Tetragonal MnNi4 from first principles

The starting structure is that of MnFe4 (Fmmm), with Fe replaced by Ni.

The geometry is from PBE (VASP, 500 eV cutoff) under symmetry constraints. Single-point runs followed with LAK (VASP) and LDA (Quantum ESPRESSO). Values from the machine-learned potential PET-OMat-S follow a separate relaxation.

Computing times, on virtual CPUs of a shared server
Method | k-points | One run
PBE (VASP) | 14×14×14 | not given
LDA (Quantum ESPRESSO) | 14×14×14 | 5.9 min on 8 CPUs
LAK (VASP) | 14×14×14 | not given
PET-OMat-S | n/a | under 1 s on 1 CPU
One run is the wall time to compute the 5-atom cell from scratch, at fixed geometry with those k-points, plus any analysis of its bands, orbitals and charges, which differs between methods.

The density of states is a broadened average over interpolated bands, and can be 20% or more from the value at the Fermi level itself. The formation energy's elemental references include antiferromagnetic fcc Mn. The spins were started parallel, and another order may lie lower.

Tetragonal, I4/mmm (No. 139), with a = 2.550 Å, c = 17.476 Å
Mn 2a (0, 0, 0)
Ni 4e (0, 0, 0.3974), 4e (0, 0, 0.2017)

Property | Method and value
Formation energy (eV/atom) | PBE gives 0.012, PET-OMat-S gives −0.007
Spin moment per atom (μB) | PBE gives 1.14, LAK gives 1.34, LDA gives 1.00
Volume per atom (Å³) | PBE gives 11.36, PET-OMat-S gives 10.80
Bulk modulus (GPa) | PET-OMat-S gives 115
Density of states at E_F (states/eV per atom) | PBE gives 1.41, LAK gives 0.75, LDA gives 1.81

It has no band gap in PBE, and the states at the Fermi level are mainly Ni d. The force field MEAM disagrees on the bulk modulus, giving 175 GPa.

A sample of this composition has been made, with a cell that fits Fm-3m (Pal, 2014).

At 0 K, PET-OMat-S finds no imaginary vibration in a supercell of 80 atoms.